Relaxed structures: Ca3GeO

In Ca3GeO, one O atom in 8 was replaced by P, Cl or Se. All runs used one cell of 40 atoms, in which the atoms and the lattice relaxed.

P substituting for O in Ca3GeO (Pm-3m), 1 in 8, relaxed in r2SCAN (VASP):
{"group": "Pm-3m", "cell": {"a": 9.594}, "sites": [["Ca", "6e", 0, 0, 0.2657], ["Ca", "6f", 0.2524, 0.5, 0.5], ["Ca", "12h", 0, 0.2531, 0.5], ["Ge", "8g", 0.2546, 0.2546, 0.2546], ["O", "1b", 0.5, 0.5, 0.5], ["O", "3c", 0, 0.5, 0.5], ["O", "3d", 0, 0, 0.5], ["P", "1a", 0, 0, 0]]}

P substituting for O in Ca3GeO (Pm-3m), 1 in 8, relaxed in PBEsol (VASP):
{"group": "Pm-3m", "cell": {"a": 9.514}, "sites": [["Ca", "6e", 0, 0, 0.2659], ["Ca", "6f", 0.2522, 0.5, 0.5], ["Ca", "12h", 0, 0.253, 0.5], ["Ge", "8g", 0.2542, 0.2542, 0.2542], ["O", "1b", 0.5, 0.5, 0.5], ["O", "3c", 0, 0.5, 0.5], ["O", "3d", 0, 0, 0.5], ["P", "1a", 0, 0, 0]]}

Cl substituting for O in Ca3GeO (Pm-3m), 1 in 8, spin-polarized, relaxed in r2SCAN (VASP):
{"group": "Pm-3m", "cell": {"a": 9.55}, "sites": [["Ca", "6e", 0, 0, 0.2696], ["Ca", "6f", 0.2511, 0.5, 0.5], ["Ca", "12h", 0, 0.2535, 0.5], ["Cl", "1a", 0, 0, 0], ["Ge", "8g", 0.2494, 0.2494, 0.2494], ["O", "1b", 0.5, 0.5, 0.5], ["O", "3c", 0, 0.5, 0.5], ["O", "3d", 0, 0, 0.5]]}

Cl substituting for O in Ca3GeO (Pm-3m), 1 in 8, spin-polarized, relaxed in PBEsol (VASP):
{"group": "Pm-3m", "cell": {"a": 9.472}, "sites": [["Ca", "6e", 0, 0, 0.2694], ["Ca", "6f", 0.2511, 0.5, 0.5], ["Ca", "12h", 0, 0.2535, 0.5], ["Cl", "1a", 0, 0, 0], ["Ge", "8g", 0.2494, 0.2494, 0.2494], ["O", "1b", 0.5, 0.5, 0.5], ["O", "3c", 0, 0.5, 0.5], ["O", "3d", 0, 0, 0.5]]}

Se substituting for O in Ca3GeO (Pm-3m), 1 in 8, relaxed in r2SCAN (VASP):
{"group": "Pm-3m", "cell": {"a": 9.611}, "sites": [["Ca", "6e", 0, 0, 0.2709], ["Ca", "6f", 0.2524, 0.5, 0.5], ["Ca", "12h", 0, 0.254, 0.5], ["Ge", "8g", 0.2528, 0.2528, 0.2528], ["O", "1b", 0.5, 0.5, 0.5], ["O", "3c", 0, 0.5, 0.5], ["O", "3d", 0, 0, 0.5], ["Se", "1a", 0, 0, 0]]}

Se substituting for O in Ca3GeO (Pm-3m), 1 in 8, relaxed in PBEsol (VASP):
{"group": "Pm-3m", "cell": {"a": 9.526}, "sites": [["Ca", "6e", 0, 0, 0.2709], ["Ca", "6f", 0.2521, 0.5, 0.5], ["Ca", "12h", 0, 0.254, 0.5], ["Ge", "8g", 0.2525, 0.2525, 0.2525], ["O", "1b", 0.5, 0.5, 0.5], ["O", "3c", 0, 0.5, 0.5], ["O", "3d", 0, 0, 0.5], ["Se", "1a", 0, 0, 0]]}
